Relaxed structures: HfZrTi2Se8

Shear strain was applied to HfZrTi2Se8 between [100] and [010]. The strain is the decrease of the right angle between them, in hundredths of a radian. Indices refer to the conventional cell of the ordered crystal (Pmm2). Only the atoms relaxed in the strained cells.

HfZrTi2Se8 (Pmm2), relaxed in PBE+D3(BJ) (VASP):
{"group": "Pmm2", "cell": {"a": 3.612, "b": 5.251, "c": 15.165}, "sites": [["Hf", "1d", 0.5, 0.5, 0.3021], ["Se", "1b", 0, 0.5, 0.1854], ["Se", "1b", 0, 0.5, 0.4399], ["Se", "1b", 0, 0.5, 0.6853], ["Se", "1b", 0, 0.5, 0.9218], ["Se", "1c", 0.5, 0, 0.0657], ["Se", "1c", 0.5, 0, 0.3286], ["Se", "1c", 0.5, 0, 0.5653], ["Se", "1c", 0.5, 0, 0.8074], ["Ti", "1a", 0, 0, 0.4584], ["Ti", "1d", 0.5, 0.5, 0.7925], ["Zr", "1a", 0, 0, 0.9475]]}

HfZrTi2Se8 (Pmm2), +1.8% shear strain between [100] and [010], relaxed in PBE+D3(BJ) (VASP):
{"group": "P2", "cell": {"a": 3.612, "b": 15.163, "c": 5.251, "beta": 91.03}, "sites": [["Hf", "1d", 0.5, 0.302, 0.5], ["Se", "1b", 0, 0.1853, 0.5], ["Se", "1b", 0, 0.4398, 0.5], ["Se", "1b", 0, 0.6853, 0.5], ["Se", "1b", 0, 0.9219, 0.5], ["Se", "1c", 0.5, 0.0658, 0], ["Se", "1c", 0.5, 0.3285, 0], ["Se", "1c", 0.5, 0.5653, 0], ["Se", "1c", 0.5, 0.8075, 0], ["Ti", "1a", 0, 0.4583, 0], ["Ti", "1d", 0.5, 0.7926, 0.5], ["Zr", "1a", 0, 0.9476, 0]]}

HfZrTi2Se8 (Pmm2), +3.6% shear strain between [100] and [010], relaxed in PBE+D3(BJ) (VASP):
{"group": "P2", "cell": {"a": 3.612, "b": 15.163, "c": 5.252, "beta": 92.06}, "sites": [["Hf", "1d", 0.5, 0.302, 0.5], ["Se", "1b", 0, 0.1852, 0.5], ["Se", "1b", 0, 0.4397, 0.5], ["Se", "1b", 0, 0.6852, 0.5], ["Se", "1b", 0, 0.9218, 0.5], ["Se", "1c", 0.5, 0.0659, 0], ["Se", "1c", 0.5, 0.3286, 0], ["Se", "1c", 0.5, 0.5654, 0], ["Se", "1c", 0.5, 0.8075, 0], ["Ti", "1a", 0, 0.4584, 0], ["Ti", "1d", 0.5, 0.7925, 0.5], ["Zr", "1a", 0, 0.9477, 0]]}

HfZrTi2Se8 (Pmm2), +5.4% shear strain between [100] and [010], relaxed in PBE+D3(BJ) (VASP):
{"group": "P2", "cell": {"a": 3.613, "b": 15.163, "c": 5.253, "beta": 93.09}, "sites": [["Hf", "1d", 0.5, 0.3019, 0.5], ["Se", "1b", 0, 0.1851, 0.5], ["Se", "1b", 0, 0.4396, 0.5], ["Se", "1b", 0, 0.6851, 0.5], ["Se", "1b", 0, 0.9217, 0.5], ["Se", "1c", 0.5, 0.0661, 0], ["Se", "1c", 0.5, 0.3287, 0], ["Se", "1c", 0.5, 0.5655, 0], ["Se", "1c", 0.5, 0.8077, 0], ["Ti", "1a", 0, 0.4585, 0], ["Ti", "1d", 0.5, 0.7923, 0.5], ["Zr", "1a", 0, 0.9478, 0]]}
